Relaxed structures: NbRu2Al

Biaxial strain was applied to NbRu2Al in the (001) plane. Positive strain is tensile. The atoms and the rest of the lattice relaxed, so that the only stress is the imposed one.

NbRu2Al (Fm-3m), relaxed in r2SCAN+D3(BJ) (our DFT code):
{"group": "Fm-3m", "cell": {"a": 6.129}, "sites": [["Al", "4b", 0, 0, 0.5], ["Nb", "4a", 0, 0, 0], ["Ru", "8c", 0.25, 0.25, 0.25]]}

NbRu2Al (Fm-3m), relaxed in rev-vdW-DF2 (CP2K):
{"group": "Fm-3m", "cell": {"a": 6.164}, "sites": [["Al", "4b", 0, 0, 0.5], ["Nb", "4a", 0, 0, 0], ["Ru", "8c", 0.25, 0.25, 0.25]]}

NbRu2Al (Fm-3m), +0.5% biaxial strain in the (001) plane, relaxed in r2SCAN (our DFT code):
{"group": "I4/mmm", "cell": {"a": 4.373, "c": 6.134}, "sites": [["Al", "2b", 0, 0, 0.5], ["Nb", "2a", 0, 0, 0], ["Ru", "4d", 0, 0.5, 0.25]]}

NbRu2Al (Fm-3m), +0.5% biaxial strain in the (001) plane, relaxed in PBEsol (our DFT code):
{"group": "I4/mmm", "cell": {"a": 4.353, "c": 6.103}, "sites": [["Al", "2b", 0, 0, 0.5], ["Nb", "2a", 0, 0, 0], ["Ru", "4d", 0, 0.5, 0.25]]}

NbRu2Al (Fm-3m), +0.5% biaxial strain in the (001) plane, relaxed in MS0 (VASP):
{"group": "I4/mmm", "cell": {"a": 4.365, "c": 6.122}, "sites": [["Al", "2b", 0, 0, 0.5], ["Nb", "2a", 0, 0, 0], ["Ru", "4d", 0, 0.5, 0.25]]}

NbRu2Al (Fm-3m), +0.5% biaxial strain in the (001) plane, relaxed in r2SCAN+D3(BJ) (our DFT code):
{"group": "I4/mmm", "cell": {"a": 4.355, "c": 6.108}, "sites": [["Al", "2b", 0, 0, 0.5], ["Nb", "2a", 0, 0, 0], ["Ru", "4d", 0, 0.5, 0.25]]}

NbRu2Al (Fm-3m), +0.5% biaxial strain in the (001) plane, relaxed in HSE06 (our DFT code):
{"group": "I4/mmm", "cell": {"a": 4.353, "c": 6.106}, "sites": [["Al", "2b", 0, 0, 0.5], ["Nb", "2a", 0, 0, 0], ["Ru", "4d", 0, 0.5, 0.25]]}

NbRu2Al (Fm-3m), +0.5% biaxial strain in the (001) plane, relaxed in rev-vdW-DF2 (CP2K):
{"group": "I4/mmm", "cell": {"a": 4.381, "c": 6.142}, "sites": [["Al", "2b", 0, 0, 0.5], ["Nb", "2a", 0, 0, 0], ["Ru", "4d", 0, 0.5, 0.25]]}

NbRu2Al (Fm-3m), +1% biaxial strain in the (001) plane, relaxed in r2SCAN (our DFT code):
{"group": "I4/mmm", "cell": {"a": 4.395, "c": 6.114}, "sites": [["Al", "2b", 0, 0, 0.5], ["Nb", "2a", 0, 0, 0], ["Ru", "4d", 0, 0.5, 0.25]]}

NbRu2Al (Fm-3m), +1% biaxial strain in the (001) plane, relaxed in PBEsol (our DFT code):
{"group": "I4/mmm", "cell": {"a": 4.374, "c": 6.081}, "sites": [["Al", "2b", 0, 0, 0.5], ["Nb", "2a", 0, 0, 0], ["Ru", "4d", 0, 0.5, 0.25]]}

NbRu2Al (Fm-3m), +1% biaxial strain in the (001) plane, relaxed in MS0 (VASP):
{"group": "I4/mmm", "cell": {"a": 4.387, "c": 6.103}, "sites": [["Al", "2b", 0, 0, 0.5], ["Nb", "2a", 0, 0, 0], ["Ru", "4d", 0, 0.5, 0.25]]}

NbRu2Al (Fm-3m), +1% biaxial strain in the (001) plane, relaxed in r2SCAN+D3(BJ) (our DFT code):
{"group": "I4/mmm", "cell": {"a": 4.377, "c": 6.088}, "sites": [["Al", "2b", 0, 0, 0.5], ["Nb", "2a", 0, 0, 0], ["Ru", "4d", 0, 0.5, 0.25]]}

NbRu2Al (Fm-3m), +1% biaxial strain in the (001) plane, relaxed in HSE06 (our DFT code):
{"group": "I4/mmm", "cell": {"a": 4.374, "c": 6.087}, "sites": [["Al", "2b", 0, 0, 0.5], ["Nb", "2a", 0, 0, 0], ["Ru", "4d", 0, 0.5, 0.25]]}

NbRu2Al (Fm-3m), +1% biaxial strain in the (001) plane, relaxed in rev-vdW-DF2 (CP2K):
{"group": "I4/mmm", "cell": {"a": 4.403, "c": 6.121}, "sites": [["Al", "2b", 0, 0, 0.5], ["Nb", "2a", 0, 0, 0], ["Ru", "4d", 0, 0.5, 0.25]]}

NbRu2Al (Fm-3m), +1.5% biaxial strain in the (001) plane, relaxed in r2SCAN (our DFT code):
{"group": "I4/mmm", "cell": {"a": 4.417, "c": 6.094}, "sites": [["Al", "2b", 0, 0, 0.5], ["Nb", "2a", 0, 0, 0], ["Ru", "4d", 0, 0.5, 0.25]]}

NbRu2Al (Fm-3m), +1.5% biaxial strain in the (001) plane, relaxed in PBEsol (our DFT code):
{"group": "I4/mmm", "cell": {"a": 4.396, "c": 6.061}, "sites": [["Al", "2b", 0, 0, 0.5], ["Nb", "2a", 0, 0, 0], ["Ru", "4d", 0, 0.5, 0.25]]}

NbRu2Al (Fm-3m), +1.5% biaxial strain in the (001) plane, relaxed in LDA (VASP):
{"group": "I4/mmm", "cell": {"a": 4.371, "c": 6.024}, "sites": [["Al", "2b", 0, 0, 0.5], ["Nb", "2a", 0, 0, 0], ["Ru", "4d", 0, 0.5, 0.25]]}

NbRu2Al (Fm-3m), +1.5% biaxial strain in the (001) plane, relaxed in MS0 (VASP):
{"group": "I4/mmm", "cell": {"a": 4.409, "c": 6.084}, "sites": [["Al", "2b", 0, 0, 0.5], ["Nb", "2a", 0, 0, 0], ["Ru", "4d", 0, 0.5, 0.25]]}

NbRu2Al (Fm-3m), +1.5% biaxial strain in the (001) plane, relaxed in r2SCAN+D3(BJ) (our DFT code):
{"group": "I4/mmm", "cell": {"a": 4.399, "c": 6.069}, "sites": [["Al", "2b", 0, 0, 0.5], ["Nb", "2a", 0, 0, 0], ["Ru", "4d", 0, 0.5, 0.25]]}

NbRu2Al (Fm-3m), +1.5% biaxial strain in the (001) plane, relaxed in HSE06 (our DFT code):
{"group": "I4/mmm", "cell": {"a": 4.396, "c": 6.069}, "sites": [["Al", "2b", 0, 0, 0.5], ["Nb", "2a", 0, 0, 0], ["Ru", "4d", 0, 0.5, 0.25]]}

NbRu2Al (Fm-3m), +1.5% biaxial strain in the (001) plane, relaxed in rev-vdW-DF2 (CP2K):
{"group": "I4/mmm", "cell": {"a": 4.424, "c": 6.1}, "sites": [["Al", "2b", 0, 0, 0.5], ["Nb", "2a", 0, 0, 0], ["Ru", "4d", 0, 0.5, 0.25]]}

NbRu2Al (Fm-3m), +1.5% biaxial strain in the (001) plane, other dimensions held, relaxed in r2SCAN (our DFT code):
{"group": "I4/mmm", "cell": {"a": 4.417, "c": 6.154}, "sites": [["Al", "2b", 0, 0, 0.5], ["Nb", "2a", 0, 0, 0], ["Ru", "4d", 0, 0.5, 0.25]]}

NbRu2Al (Fm-3m), +1.5% biaxial strain in the (001) plane, other dimensions held, relaxed in PBEsol (our DFT code):
{"group": "I4/mmm", "cell": {"a": 4.396, "c": 6.125}, "sites": [["Al", "2b", 0, 0, 0.5], ["Nb", "2a", 0, 0, 0], ["Ru", "4d", 0, 0.5, 0.25]]}

NbRu2Al (Fm-3m), +1.5% biaxial strain in the (001) plane, other dimensions held, relaxed in MS0 (VASP):
{"group": "I4/mmm", "cell": {"a": 4.409, "c": 6.143}, "sites": [["Al", "2b", 0, 0, 0.5], ["Nb", "2a", 0, 0, 0], ["Ru", "4d", 0, 0.5, 0.25]]}

NbRu2Al (Fm-3m), +1.5% biaxial strain in the (001) plane, other dimensions held, relaxed in r2SCAN+D3(BJ) (our DFT code):
{"group": "I4/mmm", "cell": {"a": 4.399, "c": 6.129}, "sites": [["Al", "2b", 0, 0, 0.5], ["Nb", "2a", 0, 0, 0], ["Ru", "4d", 0, 0.5, 0.25]]}

NbRu2Al (Fm-3m), +1.5% biaxial strain in the (001) plane, other dimensions held, relaxed in HSE06 (our DFT code):
{"group": "I4/mmm", "cell": {"a": 4.396, "c": 6.125}, "sites": [["Al", "2b", 0, 0, 0.5], ["Nb", "2a", 0, 0, 0], ["Ru", "4d", 0, 0.5, 0.25]]}

NbRu2Al (Fm-3m), +1.5% biaxial strain in the (001) plane, other dimensions held, relaxed in rev-vdW-DF2 (CP2K):
{"group": "I4/mmm", "cell": {"a": 4.424, "c": 6.164}, "sites": [["Al", "2b", 0, 0, 0.5], ["Nb", "2a", 0, 0, 0], ["Ru", "4d", 0, 0.5, 0.25]]}
